Relaxed structures: MoReTe4

Hydrostatic pressure was applied to MoReTe4. The atoms and the lattice relaxed at each pressure.

MoReTe4 (P-6m2), at 1 GPa, spin-polarized, relaxed in rev-vdW-DF2 (VASP):
{"group": "P-6m2", "cell": {"a": 3.563, "c": 13.543}, "sites": [["Mo", "1a", 0, 0, 0], ["Re", "1d", "1/3", "2/3", 0.5], ["Te", "2g", 0, 0, 0.3717], ["Te", "2h", "1/3", "2/3", 0.133]]}

MoReTe4 (P-6m2), at 2 GPa, spin-polarized, relaxed in rev-vdW-DF2 (VASP):
{"group": "P-6m2", "cell": {"a": 3.539, "c": 13.421}, "sites": [["Mo", "1a", 0, 0, 0], ["Re", "1d", "1/3", "2/3", 0.5], ["Te", "2g", 0, 0, 0.3696], ["Te", "2h", "1/3", "2/3", 0.1346]]}

MoReTe4 (P-6m2), at 3 GPa, spin-polarized, relaxed in rev-vdW-DF2 (VASP):
{"group": "P-6m2", "cell": {"a": 3.513, "c": 13.341}, "sites": [["Mo", "1a", 0, 0, 0], ["Re", "1d", "1/3", "2/3", 0.5], ["Te", "2g", 0, 0, 0.3677], ["Te", "2h", "1/3", "2/3", 0.1358]]}
